Crystal record: Tb4Fe3B6 (C2/m)

The starting structure is Materials Project mp-1104685.

Method
VASP relaxed the atoms and the lattice in PBE, with PBE PAW potentials (B, Fe_pv, Tb_3), a 520 eV cutoff, Gaussian smearing of 0.1 eV and 5×4×3 k-points along the computed cell's own vectors. The spins are collinear and spin–orbit coupling is left out, so no moment has an orbital part. An atom's moment is the part within a sphere round it, so the atoms' moments needn't add up to the cell's. In a test, such moments on V to Ni lay typically 0.2 to 0.4 μB from measured ordered moments. In a test, a search of spin orders like the one below ended with antiparallel spins for three in four known antiferromagnets, and with parallel ones for seven in eight ferromagnets.

Computing times, on virtual CPUs of a shared Intel Xeon server
Method | k-points | Work | Runs | Total CPU time
PBE (VASP) | 5×4×3 | 1 cell of 26 atoms, relaxed | 16 | 15 h
A total includes any relaxation, mostly from another method's geometry, and further runs for band edges, spin states, other properties or references, whose cells and meshes can differ.

A machine-learned potential finds that the relaxed structure, once disturbed, distorts and gains about 10 meV per atom or more. The 4f electrons of Tb are frozen in the core, as in Tb³⁺, so no computed moment includes theirs. By Hund's rules the free ion has 9 μB, from spin and orbit together, and a crystal's field can lower that. The PBE formation energy is against the pure elements, each relaxed by the same method, and has no fitted corrections. In a test on known compounds, such values lay typically 0.05 eV per atom from measured enthalpies, and over 0.18 in one case of ten. It doesn't show whether the crystal is stable against other compounds.

Structure
The crystal is monoclinic (C2/m). Its 26-atom cell in fractional coordinates:
a, b, c = 5.335, 7.468, 9.305 Å; α, β, γ = 74.65°, 90°, 90°
B 0.3338 0.4992 0.1669
B 0.8323 0.5 0
B 0.3338 0.5008 0.8331
B 0.1677 0.5 0
B 0.6662 0.4992 0.1669
B 0.6662 0.5008 0.8331
B 0.8338 0.4992 0.6669
B 0.3323 0.5 0.5
B 0.8338 0.5008 0.3331
B 0.6677 0.5 0.5
B 0.1662 0.4992 0.6669
B 0.1662 0.5008 0.3331
Fe 0 0 0
Fe 0 0.3381 0.8705
Fe 0 0.6619 0.1295
Fe 0.5 0 0.5
Fe 0.5 0.3381 0.3705
Fe 0.5 0.6619 0.6295
Tb 0 0.7726 0.7762
Tb 0 0.2274 0.2238
Tb 0.5 0.2322 0.055
Tb 0.5 0.7678 0.945
Tb 0.5 0.7726 0.2762
Tb 0.5 0.2274 0.7238
Tb 0 0.2322 0.555
Tb 0 0.7678 0.445

Spin moments in μB, without the 4f electrons of Tb, in the same order of atoms:
PBE: 0.00 −0.01 0.00 −0.01 0.00 0.00 0.00 0.01 0.00 0.01 0.00 0.00 2.70 0.46 0.46 −2.70 −0.46 −0.46 0.00 0.00 −0.14 −0.14 0.00 0.00 0.14 0.14

Results
Net spin moment of the 26-atom cell, without the 4f electrons of Tb: PBE gives 0.00 μB
Formation energy: PBE gives −0.395 eV/atom
Volume: PBE gives 13.75 Å³ per atom

In PBE the state given has antiparallel spins that cancel, and no gap or one of under 0.1 eV. Its spins started with sizes of 3 μB on some of the Fe. The cell was doubled to hold this order. The crystal was first relaxed from a start with parallel spins, and two other patterns of signs were then tried at that geometry. The lower lay 255 meV per atom of Fe below the first state, so it was relaxed in its turn and is the one given. The first had antiparallel spins that don't cancel, with a net moment of 0.53 μB for this cell. An order that wasn't tried may lie lower. The relaxation kept the symmetry of the atoms and their starting spins. Any distortions of under 0.02 Å were then averaged out. The crystal started in the space group R-3m and ended in C2/m. That change may belong to this one state at 0 K, and need not be seen in a sample.